Relaxed structures: Pt4SSe4Te3

One point defect at a time was put into Pt4SSe4Te3: Se vacancy (site 3 of 4); Pt vacancy (next to 6 Te); O interstitial. The perfect cell has 36 atoms. Its lattice was held, and the atoms relaxed.

Pt4SSe4Te3 (P3m1), relaxed in PBE+D3(BJ) (VASP):
{"group": "P3m1", "cell": {"a": 3.86, "c": 19.422}, "sites": [["Pt", "1c", "2/3", "1/3", 0.0061], ["Pt", "1c", "2/3", "1/3", 0.2455], ["Pt", "1c", "2/3", "1/3", 0.4887], ["Pt", "1c", "2/3", "1/3", 0.7641], ["S", "1a", 0, 0, 0.3019], ["Se", "1a", 0, 0, 0.0698], ["Se", "1a", 0, 0, 0.8307], ["Se", "1b", "1/3", "2/3", 0.1823], ["Se", "1b", "1/3", "2/3", 0.9425], ["Te", "1a", 0, 0, 0.5634], ["Te", "1b", "1/3", "2/3", 0.4131], ["Te", "1b", "1/3", "2/3", 0.6919]]}

A neutral Se vacancy (site 3 of 4) in Pt4SSe4Te3 (P3m1), 36-atom cell, relaxed in PBE+D3(BJ) (VASP):
{"group": "P31m", "cell": {"a": 6.686, "c": 19.422}, "sites": [["Pt", "3c", 0, 0.3309, 0.9941], ["Pt", "3c", 0, 0.3341, 0.5117], ["Pt", "3c", 0, 0.3345, 0.7561], ["Pt", "3c", 0, 0.3357, 0.2341], ["S", "1a", 0, 0, 0.7014], ["S", "2b", "1/3", "2/3", 0.6996], ["Se", "1a", 0, 0, 0.1625], ["Se", "2b", "1/3", "2/3", 0.1684], ["Se", "2b", "1/3", "2/3", 0.9326], ["Se", "3c", 0, 0.6681, 0.8201], ["Se", "3c", 0, 0.6873, 0.055], ["Te", "1a", 0, 0, 0.4363], ["Te", "2b", "1/3", "2/3", 0.4373], ["Te", "3c", 0, 0.6671, 0.5871], ["Te", "3c", 0, 0.6705, 0.3064]]}

A neutral Pt vacancy (next to 6 Te) in Pt4SSe4Te3 (P3m1), 36-atom cell, relaxed in PBE+D3(BJ) (VASP):
{"group": "P31m", "cell": {"a": 6.686, "c": 19.422}, "sites": [["Pt", "1a", 0, 0, 0.2379], ["Pt", "1a", 0, 0, 0.7532], ["Pt", "1a", 0, 0, 0.9947], ["Pt", "2b", "1/3", "2/3", 0.2372], ["Pt", "2b", "1/3", "2/3", 0.5094], ["Pt", "2b", "1/3", "2/3", 0.7534], ["Pt", "2b", "1/3", "2/3", 0.9947], ["S", "3c", 0, 0.6609, 0.6954], ["Se", "3c", 0, 0.3321, 0.8153], ["Se", "3c", 0, 0.3333, 0.0582], ["Se", "3c", 0, 0.6667, 0.9313], ["Se", "3c", 0, 0.6683, 0.172], ["Te", "3c", 0, 0.3257, 0.583], ["Te", "3c", 0, 0.3375, 0.3114], ["Te", "3c", 0, 0.6847, 0.438]]}

A neutral O interstitial in Pt4SSe4Te3 (P3m1), 36-atom cell, relaxed in PBE+D3(BJ) (VASP):
37
Lattice="5.7904 3.3431 0 5.7904 -3.3431 0 0 0 -19.422" pbc="T T T"
Se 3.902 -2.239 -18.384
Se 1.975 1.098 -18.384
Se 5.828 1.098 -18.384
Se 0.039 -0.012 -16.291
Se 3.898 -0.012 -16.332
Se 7.759 -0.013 -16.291
Pt 1.97 -1.126 -15.046
Pt 5.827 -1.126 -15.046
Pt 3.899 2.214 -15.046
Te 1.958 1.108 -13.637
Te 5.839 1.107 -13.636
Te 9.69 1.09 -13.636
O 3.888 -0.007 -12.404
Te 0.046 -0.017 -10.836
Te 7.767 -0.017 -10.836
Te 3.906 -0.017 -10.5
Pt 5.884 -1.159 -9.316
Pt 9.697 -1.077 -9.315
Pt 7.72 2.185 -9.315
Te 3.907 -2.232 -7.842
Te 1.987 1.091 -7.842
Te 5.825 1.091 -7.842
S 0.045 -0.016 -5.783
S 3.904 -0.016 -5.776
S 7.765 -0.016 -5.783
Pt 1.971 -1.132 -4.7
Pt 5.838 -1.132 -4.699
Pt 3.904 2.217 -4.7
Se 3.904 -2.24 -3.488
Se 1.979 1.096 -3.488
Se 5.83 1.096 -3.488
Se 0.042 -0.014 -1.394
Se 3.902 -0.014 -1.403
Se 7.762 -0.015 -1.394
Pt 1.97 -1.13 -0.181
Pt 5.834 -1.13 -0.181
Pt 3.902 2.217 -0.181
